Relaxed structures: TaSn3S7Se

In TaSn3S7Se, one Ta atom in 4 was replaced by Nb or Sb. All runs used one cell of 48 atoms, in which the atoms and the lattice relaxed.

Nb substituting for Ta in TaSn3S7Se (P3m1), 1 in 4, relaxed in r2SCAN+D3(BJ):
{"group": "P3m1", "cell": {"a": 7.221, "c": 23.88}, "sites": [["Nb", "1a", 0, 0, 0.7484], ["S", "1b", "1/3", "2/3", 0.1912], ["S", "1b", "1/3", "2/3", 0.443], ["S", "1b", "1/3", "2/3", 0.6892], ["S", "1b", "1/3", "2/3", 0.9292], ["S", "1c", "2/3", "1/3", 0.3151], ["S", "1c", "2/3", "1/3", 0.5669], ["S", "1c", "2/3", "1/3", 0.8074], ["S", "3d", 0.1666, 0.3333, 0.567], ["S", "3d", 0.1667, 0.3333, 0.3151], ["S", "3d", 0.1686, 0.3372, 0.8074], ["S", "3d", 0.3333, 0.1666, 0.443], ["S", "3d", 0.3333, 0.1666, 0.9292], ["S", "3d", 0.3333, 0.1667, 0.1912], ["S", "3d", 0.3371, 0.1686, 0.6892], ["Se", "1c", "2/3", "1/3", 0.0599], ["Se", "3d", 0.1667, 0.3333, 0.0599], ["Sn", "1a", 0, 0, 0.2532], ["Sn", "1a", 0, 0, 0.505], ["Sn", "1a", 0, 0, 0.9914], ["Sn", "3d", 0, 0.5, 0.2532], ["Sn", "3d", 0, 0.5, 0.9914], ["Sn", "3d", 0.5, 0, 0.505], ["Ta", "3d", 0.5, 0, 0.7483]]}

Nb substituting for Ta in TaSn3S7Se (P3m1), 1 in 4, relaxed in rVV10:
{"group": "P3m1", "cell": {"a": 7.364, "c": 23.631}, "sites": [["Nb", "1a", 0, 0, 0.7481], ["S", "1b", "1/3", "2/3", 0.1897], ["S", "1b", "1/3", "2/3", 0.4406], ["S", "1b", "1/3", "2/3", 0.688], ["S", "1b", "1/3", "2/3", 0.9274], ["S", "1c", "2/3", "1/3", 0.3175], ["S", "1c", "2/3", "1/3", 0.5684], ["S", "1c", "2/3", "1/3", 0.8081], ["S", "3d", 0.1666, 0.3333, 0.5684], ["S", "3d", "1/6", 0.3333, 0.3175], ["S", "3d", 0.1686, 0.3372, 0.808], ["S", "3d", 0.3333, 0.1666, 0.9273], ["S", "3d", 0.3333, 0.1666, 0.4406], ["S", "3d", 0.3333, 0.1667, 0.1897], ["S", "3d", 0.3371, 0.1686, 0.688], ["Se", "1c", "2/3", "1/3", 0.0626], ["Se", "3d", 0.1667, 0.3333, 0.0626], ["Sn", "1a", 0, 0, 0.2537], ["Sn", "1a", 0, 0, 0.5045], ["Sn", "1a", 0, 0, 0.9916], ["Sn", "3d", 0, 0.5, 0.2537], ["Sn", "3d", 0, 0.5, 0.9916], ["Sn", "3d", 0.5, 0, 0.5045], ["Ta", "3d", 0.5, 0, 0.7481]]}

Sb substituting for Ta in TaSn3S7Se (P3m1), 1 in 4, relaxed in r2SCAN+D3(BJ):
{"group": "P3m1", "cell": {"a": 7.303, "c": 23.768}, "sites": [["S", "1b", "1/3", "2/3", 0.1916], ["S", "1b", "1/3", "2/3", 0.4426], ["S", "1b", "1/3", "2/3", 0.6898], ["S", "1b", "1/3", "2/3", 0.93], ["S", "1c", "2/3", "1/3", 0.3149], ["S", "1c", "2/3", "1/3", 0.5659], ["S", "1c", "2/3", "1/3", 0.8066], ["S", "3d", 0.1666, 0.3333, 0.566], ["S", "3d", 0.1667, 0.3333, 0.3149], ["S", "3d", 0.1764, 0.3528, 0.8074], ["S", "3d", 0.333, 0.1665, 0.93], ["S", "3d", 0.3333, 0.1667, 0.1916], ["S", "3d", 0.3334, 0.1667, 0.4427], ["S", "3d", 0.3526, 0.1763, 0.6891], ["Sb", "1a", 0, 0, 0.7483], ["Se", "1c", "2/3", "1/3", 0.0603], ["Se", "3d", 0.1669, 0.3339, 0.0603], ["Sn", "1a", 0, 0, 0.2533], ["Sn", "1a", 0, 0, 0.5043], ["Sn", "1a", 0, 0, 0.9923], ["Sn", "3d", 0.0002, 0.5001, 0.5043], ["Sn", "3d", 0.5, 0, 0.2533], ["Sn", "3d", 0.5001, 0.0002, 0.992], ["Ta", "3d", 0, 0.5, 0.7483]]}

Sb substituting for Ta in TaSn3S7Se (P3m1), 1 in 4, relaxed in rVV10:
{"group": "P3m1", "cell": {"a": 7.454, "c": 23.461}, "sites": [["S", "1b", "1/3", "2/3", 0.1898], ["S", "1b", "1/3", "2/3", 0.4399], ["S", "1b", "1/3", "2/3", 0.6883], ["S", "1b", "1/3", "2/3", 0.9283], ["S", "1c", "2/3", "1/3", 0.3174], ["S", "1c", "2/3", "1/3", 0.5673], ["S", "1c", "2/3", "1/3", 0.8077], ["S", "3d", 0.1665, 0.333, 0.5674], ["S", "3d", 0.1666, 0.3333, 0.3174], ["S", "3d", 0.178, 0.356, 0.8085], ["S", "3d", 0.3331, 0.1666, 0.9282], ["S", "3d", 0.3333, 0.1666, 0.1898], ["S", "3d", 0.3334, 0.1667, 0.4399], ["S", "3d", 0.3557, 0.1778, 0.6876], ["Sb", "1a", 0, 0, 0.7481], ["Se", "1c", "2/3", "1/3", 0.0634], ["Se", "3d", 0.1667, 0.3334, 0.0633], ["Sn", "1a", 0, 0, 0.2537], ["Sn", "1a", 0, 0, 0.5035], ["Sn", "1a", 0, 0, 0.9925], ["Sn", "3d", 0, 0.5, 0.2537], ["Sn", "3d", 0.0002, 0.5001, 0.5036], ["Sn", "3d", 0.5001, 0.0003, 0.9925], ["Ta", "3d", 0, 0.5, 0.748]]}
